Relaxed structures: Mn3Ir4Ga

One point defect at a time was put into Mn3Ir4Ga: Ga vacancy; Ir vacancy (next to 4 Ga, 4 Ir and 4 Mn); He interstitial. The perfect cell has 32 atoms. Its lattice was held, and the atoms relaxed.

A neutral Ga vacancy in Mn3Ir4Ga (Pmmm), 32-atom cell, spin-polarized, relaxed in PBEsol (doubtful):
{"group": "Fmmm", "cell": {"a": 7.699, "b": 14.251, "c": 15.401}, "sites": [["Ga", "4a", 0, 0, 0], ["Ga", "8h", 0, 0.2475, 0], ["Ir", "16k", 0.25, 0.124, 0.25], ["Ir", "16m", 0, 0.1235, 0.1286], ["Ir", "16m", 0, 0.1242, 0.3736], ["Ir", "16o", 0.2445, 0.1233, 0.5], ["Mn", "8c", 0, 0.25, 0.25], ["Mn", "8i", 0, 0, 0.2523], ["Mn", "16j", 0.25, 0.25, 0.1295], ["Mn", "16n", 0.2431, 0, 0.3742]]}

A neutral Ir vacancy (next to 4 Ga, 4 Ir and 4 Mn) in Mn3Ir4Ga (Pmmm), 32-atom cell, spin-polarized, relaxed in PBEsol (doubtful):
{"group": "Fmmm", "cell": {"a": 7.699, "b": 14.251, "c": 15.401}, "sites": [["Ga", "16o", 0.2428, 0.1208, 0], ["Ir", "4b", 0, 0, 0.5], ["Ir", "8c", 0, 0.25, 0.25], ["Ir", "8h", 0, 0.2488, 0], ["Ir", "8i", 0, 0, 0.2484], ["Ir", "16j", 0.25, 0.25, 0.1276], ["Ir", "16n", 0.2496, 0, 0.3711], ["Mn", "16k", 0.25, 0.126, 0.25], ["Mn", "16m", 0, 0.1249, 0.1295], ["Mn", "16m", 0, 0.1256, 0.3715]]}

A neutral He interstitial in Mn3Ir4Ga (Pmmm), 32-atom cell, spin-polarized, relaxed in PBEsol (doubtful):
{"group": "Fmmm", "cell": {"a": 7.699, "b": 14.251, "c": 15.401}, "sites": [["Ga", "8e", 0.25, 0.25, 0], ["Ga", "8g", 0.2176, 0, 0.5], ["He", "4a", 0, 0, 0], ["Ir", "8h", 0, 0.1328, 0.5], ["Ir", "8h", 0, 0.143, 0], ["Ir", "16m", 0, 0.1251, 0.25], ["Ir", "32p", 0.249, 0.1239, 0.1284], ["Mn", "8d", 0.25, 0, 0.25], ["Mn", "8f", 0.25, 0.25, 0.25], ["Mn", "8i", 0, 0, 0.1346], ["Mn", "8i", 0, 0, 0.3686], ["Mn", "16m", 0, 0.2493, 0.3677]]}
